Relaxed structures: UNiB4

In UNiB4, one B atom in 32 (3-fold site) was replaced by C or P. All runs used one cell of 48 atoms, in which the atoms and the lattice relaxed.

UNiB4 (I4/mmm), spin-polarized, relaxed in PBEsol:
{"group": "I4/mmm", "cell": {"a": 7.392, "c": 8.425}, "sites": [["B", "16l", 0.1107, 0.2761, 0], ["B", "16m", 0.2305, 0.2305, 0.3453], ["Ni", "8j", 0, 0.227, 0.5], ["U", "4d", 0, 0.5, 0.25], ["U", "4e", 0, 0, 0.195]]}

UNiB4 (I4/mmm), spin-polarized, relaxed in r2SCAN (doubtful):
{"group": "I4/mmm", "cell": {"a": 7.5, "c": 8.526}, "sites": [["B", "16l", 0.1113, 0.2759, 0], ["B", "16m", 0.2306, 0.2306, 0.3463], ["Ni", "8j", 0, 0.2251, 0.5], ["U", "4d", 0, 0.5, 0.25], ["U", "4e", 0, 0, 0.198]]}

C substituting for B (3-fold site) in UNiB4 (I4/mmm), 1 in 32, spin-polarized, relaxed in PBEsol:
48
Lattice="-7.3915 -0.002 0.0055 -0.002 -7.3915 0.0055 -0.0063 -0.0063 8.3923" pbc="T T T"
B -2.037 -6.574 0.008
Ni -3.69 -5.369 0.007
B -0.807 -5.349 0.019
Ni -5.369 -3.69 0.007
Ni -2.018 -3.695 0.006
B -6.574 -2.037 0.008
Ni -3.695 -2.018 0.006
B -5.349 -0.807 0.019
B -5.334 -6.555 0.054
B -6.555 -5.334 0.054
C -5.466 -5.466 1.329
B -1.995 -5.399 1.304
B -5.399 -1.995 1.304
B -1.995 -1.995 1.299
U -0.021 -0.021 1.642
U -3.7 -7.391 2.1
U -7.391 -3.7 2.1
U -3.706 -3.706 2.555
B -5.694 -5.694 2.857
B -1.707 -5.693 2.904
B -5.693 -1.707 2.904
B -1.707 -1.707 2.899
B -4.523 -5.746 4.183
B -2.884 -5.74 4.202
Ni -0.004 -5.718 4.187
B -5.746 -4.523 4.183
B -1.66 -4.517 4.198
B -5.74 -2.884 4.202
B -1.66 -2.882 4.195
B -4.517 -1.66 4.198
B -2.882 -1.66 4.195
Ni -0.004 -1.681 4.199
Ni -5.718 -0.004 4.187
Ni -1.681 -0.004 4.199
B -5.695 -5.695 5.5
B -1.707 -5.691 5.5
B -5.691 -1.707 5.5
B -1.707 -1.707 5.495
U -3.699 -3.699 5.832
U -3.697 -7.396 6.302
U -7.396 -3.697 6.302
U -7.396 -7.396 6.774
B -5.406 -5.406 7.108
B -1.98 -5.4 7.104
B -5.4 -1.98 7.104
B -1.999 -1.999 7.094
B -0.825 -2.047 8.392
B -2.047 -0.825 8.392

P substituting for B (3-fold site) in UNiB4 (I4/mmm), 1 in 32, spin-polarized, relaxed in PBEsol:
48
Lattice="-7.4192 0.0011 -0.0014 0.0011 -7.4192 -0.0014 0.0016 0.0016 8.4905" pbc="T T T"
B -2.043 -6.601 -0.002
Ni -2.023 -3.706 -0.002
B -6.601 -2.043 -0.002
Ni -3.706 -2.023 -0.002
B -0.824 -2.048 -0.001
B -2.048 -0.824 -0.001
B -1.99 -5.422 1.311
B -5.422 -1.99 1.311
B -1.994 -1.994 1.317
P -5.329 -5.329 1.37
U -0.005 -0.005 1.646
U -0.025 -3.684 2.138
U -3.684 -0.025 2.138
U -3.659 -3.659 2.63
B -1.714 -5.699 2.929
B -5.699 -1.714 2.929
B -1.705 -1.705 2.935
B -5.811 -5.811 3.082
Ni -1.684 -7.417 4.245
B -2.887 -5.757 4.241
B -1.663 -4.528 4.247
B -5.757 -2.887 4.241
Ni -7.417 -1.684 4.245
B -4.528 -1.663 4.247
B -4.528 -5.76 4.274
Ni -0.018 -5.734 4.287
B -5.76 -4.528 4.274
B -1.654 -2.882 4.254
B -2.882 -1.654 4.254
Ni -5.734 -0.018 4.287
B -5.712 -5.712 5.561
B -1.717 -5.709 5.556
B -5.709 -1.717 5.556
B -1.708 -1.708 5.563
U -3.701 -3.701 5.893
U -0.007 -3.706 6.362
U -3.706 -0.007 6.362
U -0.01 -0.01 6.833
B -5.41 -5.41 7.152
B -1.987 -5.426 7.163
B -5.426 -1.987 7.163
B -1.995 -1.995 7.177
B -5.377 -6.632 8.385
B -6.632 -5.377 8.385
Ni -3.675 -5.398 8.409
Ni -5.398 -3.675 8.409
B -0.837 -5.364 8.479
B -5.364 -0.837 8.479
